Relaxed structures: Si5C4Ge

In Si5C4Ge, every Si atom was replaced by Sn or Pb. Each began in the structure of Si5C4Ge, and the atoms and the lattice relaxed within its symmetry.

Si5C4Ge (R3m), unstable to distortion according to a learned potential, relaxed in r2SCAN+rVV10 (doubtful: the cells may differ in a second way, such as a distortion that only some of them made, so their differences needn't come from the stated change):
{"group": "R3m", "cell": {"a": 3.041, "c": 47.831}, "sites": [["C", "3a", 0, 0, 0.0205], ["C", "3a", 0, 0, 0.126], ["C", "3a", 0, 0, 0.4065], ["C", "3a", 0, 0, 0.8454], ["Ge", "3a", 0, 0, 0.6218], ["Si", "3a", 0, 0, 0.0599], ["Si", "3a", 0, 0, 0.1654], ["Si", "3a", 0, 0, 0.4459], ["Si", "3a", 0, 0, 0.6738], ["Si", "3a", 0, 0, 0.8848]]}

Si5C4Ge (R3m), unstable to distortion according to a learned potential, relaxed in rVV10 (doubtful: the cells may differ in a second way, such as a distortion that only some of them made, so their differences needn't come from the stated change):
{"group": "R3m", "cell": {"a": 3.078, "c": 48.427}, "sites": [["C", "3a", 0, 0, 0.0208], ["C", "3a", 0, 0, 0.1259], ["C", "3a", 0, 0, 0.4066], ["C", "3a", 0, 0, 0.8451], ["Ge", "3a", 0, 0, 0.6218], ["Si", "3a", 0, 0, 0.06], ["Si", "3a", 0, 0, 0.1652], ["Si", "3a", 0, 0, 0.4459], ["Si", "3a", 0, 0, 0.6741], ["Si", "3a", 0, 0, 0.8845]]}

Sn5C4Ge (R3m), relaxed in r2SCAN+rVV10:
{"group": "R3m", "cell": {"a": 3.671, "c": 46.323}, "sites": [["C", "3a", 0, 0, 0.0067], ["C", "3a", 0, 0, 0.1312], ["C", "3a", 0, 0, 0.4022], ["C", "3a", 0, 0, 0.8599], ["Ge", "3a", 0, 0, 0.6021], ["Sn", "3a", 0, 0, 0.0542], ["Sn", "3a", 0, 0, 0.1785], ["Sn", "3a", 0, 0, 0.4496], ["Sn", "3a", 0, 0, 0.6586], ["Sn", "3a", 0, 0, 0.9071]]}

Sn5C4Ge (R3m), relaxed in rVV10:
{"group": "R3m", "cell": {"a": 3.716, "c": 47.852}, "sites": [["C", "3a", 0, 0, 0.141], ["C", "3a", 0, 0, 0.5974], ["C", "3a", 0, 0, 0.869], ["C", "3a", 0, 0, 0.9922], ["Ge", "3a", 0, 0, 0.3973], ["Sn", "3a", 0, 0, 0.0945], ["Sn", "3a", 0, 0, 0.3402], ["Sn", "3a", 0, 0, 0.5506], ["Sn", "3a", 0, 0, 0.8226], ["Sn", "3a", 0, 0, 0.9453]]}

Pb5C4Ge (R3m), unstable to distortion according to a learned potential, relaxed in r2SCAN+rVV10:
{"group": "R3m", "cell": {"a": 3.831, "c": 48.951}, "sites": [["C", "3a", 0, 0, 0.0071], ["C", "3a", 0, 0, 0.1312], ["C", "3a", 0, 0, 0.4022], ["C", "3a", 0, 0, 0.8599], ["Ge", "3a", 0, 0, 0.6022], ["Pb", "3a", 0, 0, 0.0544], ["Pb", "3a", 0, 0, 0.178], ["Pb", "3a", 0, 0, 0.4495], ["Pb", "3a", 0, 0, 0.6592], ["Pb", "3a", 0, 0, 0.9062]]}

Pb5C4Ge (R3m), unstable to distortion according to a learned potential, relaxed in rVV10:
{"group": "R3m", "cell": {"a": 3.896, "c": 50.654}, "sites": [["C", "3a", 0, 0, 0.0082], ["C", "3a", 0, 0, 0.131], ["C", "3a", 0, 0, 0.4026], ["C", "3a", 0, 0, 0.8592], ["Ge", "3a", 0, 0, 0.6026], ["Pb", "3a", 0, 0, 0.0548], ["Pb", "3a", 0, 0, 0.1771], ["Pb", "3a", 0, 0, 0.4494], ["Pb", "3a", 0, 0, 0.6602], ["Pb", "3a", 0, 0, 0.9049]]}
